CuHg2GaTe3S (P1)

CuHg2GaTe3S was modelled from CuHg2GaTe4 (I-4) by replacing 25% of the Te by S in an ordered pattern.

Structure relaxed by r2SCAN in our DFT code. Relaxed separately: the hybrid HSE06 (our DFT code) and PBEsol (our DFT code).

Computing times, on virtual CPUs of a shared AMD EPYC server
Method | k-points | One run
r2SCAN (our DFT code) | 6×6×6 | 3.1 min on 2 CPUs
PBEsol (our DFT code) | 6×6×6 | 3.6 min on 1 CPU
HSE06 (our DFT code) | 3×3×3 | 4.2 min on 1 CPU
One run is the wall time to compute the 8-atom cell from scratch, at fixed geometry with those k-points, plus any analysis of its bands, orbitals and charges, which differs between methods. Semilocal runs correct the energies, forces and stresses of HSE06 (our DFT code) for a coarse k-mesh, and a single run's time leaves them out.

Spin-orbit coupling is left out of the properties listed below, though the crystal holds Hg and Te. The formation energy's elemental references include the S8 molecule. The HSE06 k-mesh is coarse, which can put its gap about 0.1 eV off.

Property | Method and value
Band gap (eV) | r2SCAN gives 0.05, HSE06 gives 0.57, PBEsol gives 0.00
Formation energy (eV/atom) | r2SCAN gives −0.304, HSE06 gives −0.366, PBEsol gives −0.228
Volume per atom (Å³) | r2SCAN gives 28.64, HSE06 gives 28.74, PBEsol gives 27.91
Bulk modulus (GPa) | PBEsol gives 52

The r2SCAN gap is so narrow that the bands may be crossed or inverted. GAM in the program VASP disagrees on the volume per atom, giving 31.79 Å³.

At 0 K, r2SCAN finds no imaginary vibration at the zone centre. Its r2SCAN energy of mixing from CuHg2GaTe4 and CuHg2GaS4 in the I-4 structure is +18 meV/atom.

{"space_group": "P1 (No. 1)", "abc_angstrom": [6.166, 6.18, 7.376], "angles": [114.34, 113.89, 90.27], "sites": [["Cu", "1a", 0.0167, 0.9633, 0.9711], ["Ga", "1a", 0.2379, 0.7452, 0.5204], ["S", "1a", 0.1253, 0.6549, 0.7488], ["Te", "1a", 0.9115, 0.8821, 0.2469], ["Te", "1a", 0.632, 0.0957, 0.7646], ["Te", "1a", 0.332, 0.3677, 0.243], ["Hg", "1a", 0.4877, 0.5229, 0.9993], ["Hg", "1a", 0.7569, 0.2681, 0.5058]]}